Crystal record: Sc2SiO5 (Cmc21)

This crystal was modelled from Sc2TiO5 (Cmc21) by replacing Ti by Si.

Method
Quantum ESPRESSO relaxed the cell in PBEsol, with GBRV 1.5 ultrasoft PBEsol pseudopotentials, cutoffs of 45 Ry for the orbitals and 360 Ry for the density, and Gaussian smearing of 0.1 eV. A copy was also relaxed with the machine-learned potential MACE-MPA-0.

Computing times, on virtual CPUs of a shared server
Method | k-points | One run
PBEsol (Quantum ESPRESSO) | 10×10×4 | 3.5 min on 16 CPUs
MACE-MPA-0 | n/a | under 1 s on 1 CPU
One run is the wall time to compute the 16-atom cell from scratch, at fixed geometry with those k-points, plus any analysis of its bands, orbitals and charges, which differs between methods.

Structure
Orthorhombic, Cmc21 (No. 36), with a = 3.724 Å, b = 9.884 Å, c = 9.847 Å
O 4a (0, 0.560, 0.399), 4a (0, 0.176, 0.565), 4a (0, 0.279, 0.226), 4a (0, 0.207, 0.950), 4a (0, 0.526, 0.123)
Sc 4a (0, 0.366, 0.437), 4a (0, 0.688, 0.242)
Si 4a (0, 0.363, 0.058)

Sc has 6 O at 1.95 to 2.29 Å; Si has 6 O at 1.74 to 1.90 Å.

Properties
Property | Method and value
Band gap (eV) | PBEsol gives 3.94
Formation energy (eV/atom) | PBEsol gives −3.234, MACE-MPA-0 gives −3.270
Volume per atom (Å³) | PBEsol gives 11.33, MACE-MPA-0 gives 11.71
Bulk modulus (GPa) | MACE-MPA-0 gives 166

In PBEsol the gap is nearly direct; the valence edge is mainly O p; the conduction edge is mainly Sc d.

Stability
At 0 K, MACE-MPA-0 finds no imaginary vibration in a supercell of 64 atoms.